Crystal record: Pd5Al (Cmmm)

Pd5Al was modelled from Pt5Al (Cmmm) by replacing Pt by Pd.

Method
We optimised the atoms and lattice with plane-wave r2SCAN in our DFT code, keeping the symmetry. We then ran RPA@r2SCAN (VASP) on the result. For comparison we relaxed it with the hybrid HSE06 (our DFT code) and PBEsol (our DFT code).

Computing times, on virtual CPUs of a shared AMD EPYC server
Method | k-points | One run
r2SCAN (our DFT code) | 11×11×10 | 88 s on 1 CPU
r2SCAN (VASP) | 11×11×10 | not given
PBEsol (our DFT code) | 11×11×10 | 54 s on 1 CPU
MS-B86bl (VASP) | 11×11×10 | not given
r2SCAN+SOC (our DFT code) | 11×11×10 | 1.9 min on 2 CPUs
HSE06 (our DFT code) | 9×9×8 | 48 s on 8 CPUs
RPA@r2SCAN (VASP) | n/a | not given
One run is the wall time to compute the 6-atom cell from scratch, at fixed geometry with those k-points, plus any analysis of its bands, orbitals and charges, which differs between methods. The RPA's time for a cell covers about twenty starts of its program, on the primitive cell and several k-meshes, which count as one run.

The RPA's numerical error is about 5 meV per atom in a crystal with a clear gap and 15 in one without, or at times three times that, so it doesn't resolve smaller differences. HSE06 tends to make a metal's bands too wide and its moments too large, so a GGA is often nearer to measurement. The density of states is a broadened average over interpolated bands, and can be 20% or more from the value at the Fermi level itself. A review of the runs doubts the density of states from PBEsol (our DFT code), r2SCAN (our DFT code), MS-B86bl (VASP) and r2SCAN+SOC (our DFT code), as the average over energy may be far from the value at the Fermi level itself, and can even change the other way.

Properties
Property | Method and value
Formation energy (eV/atom) | r2SCAN gives −0.448, HSE06 gives −0.561, PBEsol gives −0.451, RPA@r2SCAN gives −0.442
Volume per atom (Å³) | r2SCAN gives 14.62, HSE06 gives 14.65, PBEsol gives 14.33
Bulk modulus (GPa) | PBEsol gives 196
Density of states at E_F (states/eV per atom) | r2SCAN gives 0.82, HSE06 gives 0.46, PBEsol gives 0.88
Shear modulus (GPa) | PBEsol gives 59
Debye temperature from elasticity (K) | PBEsol gives 323
Highest phonon at Γ (cm⁻¹) | PBEsol gives 246

It has no band gap in r2SCAN, and the states at the Fermi level are mainly Pd d. It has none in HSE06 either.

Stability
At 0 K, PBEsol finds no imaginary vibration at the zone centre.

Structure
The crystal is orthorhombic (Cmmm). Its primitive cell in extended XYZ format, in Å:
6
Lattice="1.9345 -5.7282 0 1.9345 5.7282 0 0 0 3.9583" pbc="T T T"
Al 1.935 0 1.979
Pd 0 0 0
Pd 1.935 -1.876 0
Pd 1.935 1.876 0
Pd 1.935 -3.871 1.979
Pd 1.935 3.871 1.979